Pd2ScTe3 (P-3m1)

This crystal was derived from Pd2BiTe3 (P-3m1) by replacing Bi by As, then replacing As by Sc.

The geometry is from PBEsol (our DFT code, 420 eV cutoff) under symmetry constraints. Values from the hybrid HSE06 (our DFT code), the machine-learned potential MACE-MPA-0 and r2SCAN (our DFT code) follow a separate relaxation.

Computing times, on virtual CPUs of a shared AMD EPYC server
Method | k-points | One run
PBEsol (our DFT code) | 5×5×6 | 49 s on 1 CPU
r2SCAN (our DFT code) | 5×5×6 | 48 s on 1 CPU
TM (VASP) | 5×5×6 | not given
HSE06 (our DFT code) | 5×5×6 | 41 s on 12 CPUs
MACE-MPA-0 | n/a | under 1 s on 1 CPU
One run is the wall time to compute the 12-atom cell from scratch, at fixed geometry with those k-points, plus any analysis of its bands, orbitals and charges, which differs between methods.

A machine-learned potential finds that this structure, once disturbed, distorts and gains at least 68 meV per atom. HSE06 tends to make a metal's bands too wide and its moments too large, so a GGA is often nearer to measurement. The density of states is a broadened average over interpolated bands, and can be 20% or more from the value at the Fermi level itself.

Method | Formation energy (eV/atom) | Volume per atom (Å³) | Density of states within 0.4 eV of E_F (states/eV per atom) | Highest phonon at Γ (cm⁻¹)
PBEsol | −0.540 | 23.13 | 0.51 | 207
HSE06 | −0.704 | 24.30 | 0.41 | n/a
MACE-MPA-0 | −0.553 | 24.87 | n/a | 182
r2SCAN | −0.596 | 24.50 | 0.51 | 205

It has no band gap in PBEsol, and the states at the Fermi level are mainly Te p, Pd d and Sc d. It has none in HSE06 either.

At 0 K, PBEsol finds it unstable against strain.

The crystal is trigonal (P-3m1). Its primitive cell in extended XYZ format, in Å:
12
Lattice="8.5699 0 0 -4.285 7.4218 0 0 0 4.3647" pbc="T T T"
Pd 0 0 0
Pd 4.285 0 0
Pd -2.142 3.711 0
Pd 2.142 3.711 0
Te -1.985 6.094 3.232
Te 6.27 1.328 1.132
Te 0 2.656 3.232
Te 4.285 4.766 1.132
Te 1.985 6.094 3.232
Te 2.3 1.328 1.132
Sc 0 4.948 1.396
Sc 4.285 2.474 2.969